Relaxed structures: KNi2Se2

In KNi2Se2, one K atom in 5 was replaced by Na or Rb. All runs used one cell of 25 atoms, in which the atoms and the lattice relaxed.

KNi2Se2 (I4/mmm), relaxed in PBEsol (Quantum ESPRESSO):
{"group": "I4/mmm", "cell": {"a": 3.872, "c": 12.757}, "sites": [["K", "2a", 0, 0, 0], ["Ni", "4d", 0, 0.5, 0.25], ["Se", "4e", 0, 0, 0.3536]]}

KNi2Se2 (I4/mmm), relaxed in LAK (VASP):
{"group": "I4/mmm", "cell": {"a": 3.99, "c": 13.147}, "sites": [["K", "2a", 0, 0, 0], ["Ni", "4d", 0, 0.5, 0.25], ["Se", "4e", 0, 0, 0.3508]]}

Na substituting for K in KNi2Se2 (I4/mmm), 1 in 5, relaxed in PBEsol (Quantum ESPRESSO):
{"group": "I4/m", "cell": {"a": 8.624, "c": 12.661}, "sites": [["K", "8h", 0.1008, 0.6996, 0.5], ["Na", "2a", 0, 0, 0], ["Ni", "4d", 0, 0.5, 0.25], ["Ni", "16i", 0.1013, 0.2017, 0.2516], ["Se", "4e", 0, 0, 0.3548], ["Se", "16i", 0.0974, 0.7034, 0.1446]]}

Rb substituting for K in KNi2Se2 (I4/mmm), 1 in 5, relaxed in PBEsol (Quantum ESPRESSO) (doubtful):
{"group": "I4/m", "cell": {"a": 8.668, "c": 12.921}, "sites": [["K", "8h", 0.1, 0.6994, 0.5], ["Ni", "4d", 0, 0.5, 0.25], ["Ni", "16i", 0.099, 0.1991, 0.2499], ["Rb", "2a", 0, 0, 0], ["Se", "4e", 0, 0, 0.3532], ["Se", "16i", 0.1013, 0.6987, 0.1481]]}

Rb substituting for K in KNi2Se2 (I4/mmm), 1 in 5, relaxed in LAK (VASP) (doubtful: the cells may differ in a second way, such as a distortion that only some of them made, so their differences needn't come from the stated change):
{"group": "I4/m", "cell": {"a": 8.942, "c": 13.299}, "sites": [["K", "8h", 0.1002, 0.6975, 0.5], ["Ni", "4d", 0, 0.5, 0.25], ["Ni", "16i", 0.0933, 0.1956, 0.2498], ["Rb", "2a", 0, 0, 0], ["Se", "4e", 0, 0, 0.3549], ["Se", "16i", 0.1049, 0.6973, 0.1523]]}
